Relaxed structures: VPd5Cu4

Films of VPd5Cu4 were cut with (110) or (101) faces. Each has the bulk's composition, and bare surfaces. Indices refer to the conventional cell of the ordered crystal (P4/mmm). On the cubic axes of the simpler crystal in which V and Cu aren't told apart, (110) is of the type {110} and (101) is of the type {510}. The in-plane lattice was held at the bulk's, and all atoms relaxed.

VPd5Cu4 (P4/mmm), spin-polarized, relaxed in PBEsol:
{"group": "P4/mmm", "cell": {"a": 3.02, "c": 14.461}, "sites": [["Cu", "2g", 0, 0, 0.2044], ["Cu", "2g", 0, 0, 0.4014], ["Pd", "1d", 0.5, 0.5, 0.5], ["Pd", "2h", 0.5, 0.5, 0.1028], ["Pd", "2h", 0.5, 0.5, 0.3014], ["V", "1a", 0, 0, 0]]}

The (110) surface of VPd5Cu4 (P4/mmm), 8.5 Å film, spin-polarized, relaxed in r2SCAN:
40
Lattice="14.7044 0 0 0 4.2813 0 0 0 19.4075" pbc="T T F"
Pd 1.505 0 6.366
Pd 13.2 0 6.366
Pd 4.421 0 6.51
Pd 10.284 0 6.51
V 0 2.141 6.511
Pd 7.352 0 6.568
Cu 2.97 2.141 6.567
Cu 5.877 2.141 6.602
Cu 8.827 2.141 6.602
Cu 11.735 2.141 6.567
V 0 0 8.44
Cu 2.934 0 8.52
Cu 11.771 0 8.52
Cu 5.866 0 8.621
Cu 8.839 0 8.621
Pd 1.455 2.141 8.742
Pd 4.364 2.141 8.696
Pd 7.352 2.141 8.682
Pd 10.34 2.141 8.696
Pd 13.25 2.141 8.742
Pd 1.455 0 10.666
Pd 4.364 0 10.711
Pd 7.352 0 10.726
Pd 10.34 0 10.711
Pd 13.25 0 10.666
Cu 5.866 2.141 10.787
Cu 8.839 2.141 10.787
Cu 2.934 2.141 10.887
Cu 11.771 2.141 10.887
V 0 2.141 10.967
Cu 2.97 0 12.84
Cu 5.877 0 12.806
Cu 8.827 0 12.806
Cu 11.735 0 12.84
Pd 7.352 2.141 12.839
V 0 0 12.896
Pd 4.421 2.141 12.897
Pd 10.284 2.141 12.897
Pd 1.505 2.141 13.041
Pd 13.2 2.141 13.041

The (110) surface of VPd5Cu4 (P4/mmm), 8.5 Å film, spin-polarized, relaxed in PBEsol:
40
Lattice="14.4615 0 0 0 4.2716 0 0 0 19.4075" pbc="T T F"
Pd 1.436 0 6.337
Pd 13.026 0 6.337
Pd 4.328 0 6.513
Pd 10.134 0 6.513
Pd 7.231 0 6.588
V 0 2.136 6.56
Cu 2.883 2.136 6.573
Cu 5.766 2.136 6.609
Cu 8.695 2.136 6.609
Cu 11.579 2.136 6.573
V 0 0 8.423
Cu 2.85 0 8.499
Cu 11.612 0 8.499
Cu 5.757 0 8.625
Cu 8.705 0 8.625
Pd 4.269 2.136 8.705
Pd 7.231 2.136 8.685
Pd 10.193 2.136 8.705
Pd 1.415 2.136 8.766
Pd 13.046 2.136 8.766
Pd 1.415 0 10.642
Pd 13.046 0 10.642
Pd 4.269 0 10.702
Pd 7.231 0 10.722
Pd 10.193 0 10.702
Cu 5.757 2.136 10.783
Cu 8.705 2.136 10.783
Cu 2.85 2.136 10.909
Cu 11.612 2.136 10.909
V 0 2.136 10.985
V 0 0 12.848
Cu 2.883 0 12.835
Cu 5.766 0 12.798
Cu 8.695 0 12.798
Cu 11.579 0 12.835
Pd 7.231 2.136 12.819
Pd 4.328 2.136 12.895
Pd 10.134 2.136 12.895
Pd 1.436 2.136 13.07
Pd 13.026 2.136 13.07

The (101) surface of VPd5Cu4 (P4/mmm), 11.8 Å film, spin-polarized, relaxed in PBEsol:
40
Lattice="14.7735 0 0 0 3.0204 0 0 0 24.244" pbc="T T F"
Cu 8.429 0 6.634
Pd 0.95 1.51 6.842
Cu 10.96 0 6.927
Pd 3.869 1.51 7.107
Pd 6.584 1.51 7.501
V 14.149 0 8.146
Pd 9.498 1.51 8.336
Cu 2.32 0 8.374
Pd 12.191 1.51 8.589
Cu 4.972 0 8.837
Cu 7.654 0 9.271
Pd 0.671 1.51 9.692
Cu 10.698 0 10.102
Pd 3.352 1.51 10.179
V 13.454 0 10.376
Pd 6.08 1.51 10.604
Pd 8.852 1.51 11.045
Cu 1.732 0 11.502
Cu 4.475 0 11.918
Pd 11.898 1.51 11.869
Cu 7.209 0 12.326
Pd 14.559 1.51 12.374
Cu 9.952 0 12.742
Pd 2.832 1.51 13.199
Pd 5.603 1.51 13.64
V 13.003 0 13.868
Cu 0.986 0 14.142
Pd 8.331 1.51 14.065
Pd 11.012 1.51 14.552
Cu 4.03 0 14.973
Cu 6.711 0 15.407
Pd 14.266 1.51 15.655
Cu 9.364 0 15.87
Pd 2.186 1.51 15.908
V 12.308 0 16.098
Pd 5.1 1.51 16.743
Pd 7.814 1.51 17.137
Cu 0.724 0 17.317
Pd 10.733 1.51 17.402
Cu 3.254 0 17.61

The (101) surface of VPd5Cu4 (P4/mmm), 11.8 Å film, spin-polarized, relaxed in r2SCAN (second run):
40
Lattice="15.0134 0 0 0 3.0275 0 0 0 24.244" pbc="T T F"
Pd 1.189 1.514 6.521
Cu 8.665 0 6.717
Cu 11.273 0 7.033
Pd 4.053 1.514 7.19
V 14.418 0 7.568
Pd 6.845 1.514 7.683
Cu 2.306 0 8.256
Pd 9.755 1.514 8.401
Pd 12.547 1.514 8.678
Cu 5.157 0 8.927
Pd 0.496 1.514 9.408
Cu 7.94 0 9.463
Pd 3.369 1.514 10.035
Cu 10.923 0 10.117
V 13.679 0 10.524
Pd 6.247 1.514 10.694
Cu 1.657 0 11.21
Pd 9.143 1.514 11.249
Cu 4.473 0 11.816
Pd 12.024 1.514 11.915
Pd 14.863 1.514 12.329
Cu 7.4 0 12.428
Cu 10.216 0 13.034
Pd 2.73 1.514 12.995
Pd 5.626 1.514 13.55
V 13.207 0 13.72
Cu 0.951 0 14.127
Pd 8.504 1.514 14.209
Cu 3.933 0 14.781
Pd 11.377 1.514 14.836
Cu 6.716 0 15.317
Pd 14.34 1.514 15.566
Pd 2.118 1.514 15.843
Cu 9.567 0 15.988
Pd 5.028 1.514 16.561
V 12.469 0 16.676
Pd 7.82 1.514 17.054
Cu 0.6 0 17.211
Cu 3.208 0 17.527
Pd 10.684 1.514 17.723
